Relaxed structures: Sr3SSe2

In Sr3SSe2, every Sr atom was replaced by Mg or Ba. Each began in the structure of Sr3SSe2, and the atoms and the lattice relaxed within its symmetry.

Sr3SSe2 (Immm), relaxed in TM (VASP):
{"group": "Immm", "cell": {"a": 4.355, "b": 6.17, "c": 13.081}, "sites": [["S", "2d", 0, 0.5, 0], ["Se", "4j", 0, 0.5, 0.3322], ["Sr", "2a", 0, 0, 0], ["Sr", "4i", 0, 0, 0.339]]}

Sr3SSe2 (Immm), relaxed in PBEsol+D3(BJ) (SIESTA):
{"group": "Immm", "cell": {"a": 4.28, "b": 6.065, "c": 12.859}, "sites": [["S", "2d", 0, 0.5, 0], ["Se", "4j", 0, 0.5, 0.3319], ["Sr", "2a", 0, 0, 0], ["Sr", "4i", 0, 0, 0.3391]]}

Mg3SSe2 (Immm), relaxed in PBEsol (Quantum ESPRESSO):
{"group": "Immm", "cell": {"a": 3.784, "b": 5.362, "c": 11.371}, "sites": [["Mg", "2a", 0, 0, 0], ["Mg", "4i", 0, 0, 0.3421], ["S", "2d", 0, 0.5, 0], ["Se", "4j", 0, 0.5, 0.3323]]}

Mg3SSe2 (Immm), relaxed in TM (VASP):
{"group": "Immm", "cell": {"a": 3.779, "b": 5.355, "c": 11.355}, "sites": [["Mg", "2a", 0, 0, 0], ["Mg", "4i", 0, 0, 0.3421], ["S", "2d", 0, 0.5, 0], ["Se", "4j", 0, 0.5, 0.3324]]}

Mg3SSe2 (Immm), relaxed in PBEsol+D3(BJ) (SIESTA):
{"group": "Immm", "cell": {"a": 3.765, "b": 5.333, "c": 11.306}, "sites": [["Mg", "2a", 0, 0, 0], ["Mg", "4i", 0, 0, 0.3425], ["S", "2d", 0, 0.5, 0], ["Se", "4j", 0, 0.5, 0.3319]]}

Ba3SSe2 (Immm), relaxed in PBEsol (Quantum ESPRESSO):
{"group": "Immm", "cell": {"a": 4.583, "b": 6.493, "c": 13.764}, "sites": [["Ba", "2a", 0, 0, 0], ["Ba", "4i", 0, 0, 0.3388], ["S", "2d", 0, 0.5, 0], ["Se", "4j", 0, 0.5, 0.3322]]}

Ba3SSe2 (Immm), relaxed in TM (VASP):
{"group": "Immm", "cell": {"a": 4.611, "b": 6.532, "c": 13.846}, "sites": [["Ba", "2a", 0, 0, 0], ["Ba", "4i", 0, 0, 0.3387], ["S", "2d", 0, 0.5, 0], ["Se", "4j", 0, 0.5, 0.3322]]}

Ba3SSe2 (Immm), relaxed in PBEsol+D3(BJ) (SIESTA):
{"group": "Immm", "cell": {"a": 4.534, "b": 6.422, "c": 13.614}, "sites": [["Ba", "2a", 0, 0, 0], ["Ba", "4i", 0, 0, 0.3388], ["S", "2d", 0, 0.5, 0], ["Se", "4j", 0, 0.5, 0.3319]]}

Ba3SSe2 (Immm), held on the lattice of Sr3SSe2, relaxed in PBEsol (Quantum ESPRESSO):
{"group": "Immm", "cell": {"a": 4.32, "b": 6.122, "c": 12.978}, "sites": [["Ba", "2a", 0, 0, 0], ["Ba", "4i", 0, 0, 0.3393], ["S", "2d", 0, 0.5, 0], ["Se", "4j", 0, 0.5, 0.3309]]}

Ba3SSe2 (Immm), held on the lattice of Sr3SSe2, relaxed in r2SCAN (VASP):
{"group": "Immm", "cell": {"a": 4.382, "b": 6.208, "c": 13.161}, "sites": [["Ba", "2a", 0, 0, 0], ["Ba", "4i", 0, 0, 0.3392], ["S", "2d", 0, 0.5, 0], ["Se", "4j", 0, 0.5, 0.3312]]}

Ba3SSe2 (Immm), held on the lattice of Sr3SSe2, relaxed in TM (VASP):
{"group": "Immm", "cell": {"a": 4.355, "b": 6.171, "c": 13.082}, "sites": [["Ba", "2a", 0, 0, 0], ["Ba", "4i", 0, 0, 0.3392], ["S", "2d", 0, 0.5, 0], ["Se", "4j", 0, 0.5, 0.331]]}

Ba3SSe2 (Immm), held on the lattice of Sr3SSe2, relaxed in PBEsol+D3(BJ) (SIESTA):
{"group": "Immm", "cell": {"a": 4.28, "b": 6.065, "c": 12.859}, "sites": [["Ba", "2a", 0, 0, 0], ["Ba", "4i", 0, 0, 0.3394], ["S", "2d", 0, 0.5, 0], ["Se", "4j", 0, 0.5, 0.3306]]}
